Computed properties of La3ZnAl3Si2 (P-62m)

The starting structure is a calculated one from the Alexandria database (agm002328684).

How was it computed?
Our DFT code relaxed the cell in r2SCAN, with our DFT code's soft PAW datasets, plane waves to 500 eV, Gaussian smearing of 0.1 eV. That geometry also served for the hybrid HISS (our DFT code). A copy was also relaxed with PBEsol (our DFT code) and the machine-learned potential SevenNet-l3i5.

Computing times, on virtual CPUs of a shared AMD EPYC server
Method | k-points | One run
r2SCAN (our DFT code) | 5×5×7 | 38 s on 1 CPU
r2SCAN (VASP) | 5×5×7 | not given
PBEsol (our DFT code) | 5×5×7 | 26 s on 1 CPU
r2SCAN+SOC (our DFT code) | 5×5×7 | 98 s on 1 CPU
HSE06 (our DFT code) | 5×5×7 | 59 s on 4 CPUs
HISS (our DFT code) | 5×5×7 | 64 s on 4 CPUs
SevenNet-l3i5 | n/a | under 1 s on 1 CPU
One run is the wall time to compute the 9-atom cell from scratch, at fixed geometry with those k-points, plus any analysis of its bands, orbitals and charges, which differs between methods.

HISS tends to make a metal's bands too wide and its moments too large, so a GGA is often nearer to measurement. HISS is a doubly range-separated hybrid on PBE, with exact exchange only at middle range. The density of states is a broadened average over interpolated bands, and can be 20% or more from the value at the Fermi level itself.

Where are the atoms?
data_La3ZnAl3Si2
_symmetry_space_group_name_H-M 'P-62m'
_symmetry_Int_Tables_number 189
_cell_length_a 7.3
_cell_length_b 7.3
_cell_length_c 4.392
_cell_angle_alpha 90
_cell_angle_beta 90
_cell_angle_gamma 120
loop_
_atom_site_label
_atom_site_fract_x
_atom_site_fract_y
_atom_site_fract_z
Al1 0 0.2342 0.5
Si1 0.3333 0.6667 0.5
Zn1 0 0 0
La1 0 0.595 0

What does the calculation predict?
Property | Method and value
Formation energy (eV/atom) | r2SCAN gives −0.578, PBEsol gives −0.563, SevenNet-l3i5 gives −0.593
Volume per atom (Å³) | r2SCAN gives 22.52, PBEsol gives 21.73, SevenNet-l3i5 gives 22.43
Bulk modulus (GPa) | PBEsol gives 76, SevenNet-l3i5 gives 66
Density of states at E_F (states/eV per atom) | r2SCAN gives 0.34, PBEsol gives 0.38, HISS gives 0.27
Shear modulus (GPa) | PBEsol gives 39, SevenNet-l3i5 gives 21
Debye temperature from elasticity (K) | PBEsol gives 325, SevenNet-l3i5 gives 241

It has no band gap in r2SCAN. It has none in HSE06 or HISS either.

What is known of its stability?
At 0 K, PBEsol finds no imaginary vibration at the zone centre, though SevenNet-l3i5 finds it unstable, with imaginary vibration in a supercell of 18 atoms (down to 47i cm⁻¹).